Orthorhombic MnFe7B4 from first principles

The starting structure is that of Fe2B (I4/mcm), with 1/8 of the Fe replaced by Mn in one ordered arrangement.

How was it computed?
We optimised the atoms and lattice with plane-wave PBEsol in VASP, keeping the symmetry. For comparison we relaxed it with the machine-learned potential MACE-MPA-0 and revTPSS (VASP).

Computing times, on virtual CPUs of a shared server
Method | k-points | One run
PBEsol (VASP) | 10×10×5 | 3 min on 16 CPUs
revTPSS (VASP) | 10×10×5 | 8.3 min on 16 CPUs
MACE-MPA-0 | n/a | 1 s on 1 CPU
One run is the wall time to compute the 12-atom cell from scratch, at fixed geometry with those k-points, plus any analysis of its bands, orbitals and charges, which differs between methods.

The formation energy's elemental references include antiferromagnetic fcc Mn. Bulk MnFe7B4 was computed with parallel spins. At its relaxed geometry under PBEsol, one antiparallel start ends about 110 meV per magnetic atom higher, and no other order was tried.

Where are the atoms?
The crystal is orthorhombic (Cmm2). Its primitive cell in fractional coordinates:
a, b, c = 4.101, 4.101, 7.044 Å; α, β, γ = 90°, 90°, 119.46°
B 0.5 0 0
B 0 0.5 0
B 0 0.5 0.4997
B 0.5 0 0.4997
Mn 0.5 0.5 0.087
Fe 0 0 0.5854
Fe 0.6649 0.3351 0.7497
Fe 0 0 0.9163
Fe 0.3351 0.6649 0.7497
Fe 0.1644 0.8356 0.2499
Fe 0.5 0.5 0.4126
Fe 0.8356 0.1644 0.2499

What does the calculation predict?
Formation energy (eV/atom): PBEsol gives −0.377, MACE-MPA-0 gives −0.313
Spin moment per atom (μB): PBEsol gives 0.98, revTPSS gives 1.22
Volume per atom (Å³): PBEsol gives 8.59, MACE-MPA-0 gives 8.95, revTPSS gives 8.78
Bulk modulus (GPa): MACE-MPA-0 gives 210

It has no band gap in PBEsol, and the states at the Fermi level are mainly Fe d. In Quantum ESPRESSO, PBEsol gives a spin moment per atom of 1.06 μB.

What is known of its stability?
At 0 K, MACE-MPA-0 finds no imaginary vibration in a supercell of 48 atoms.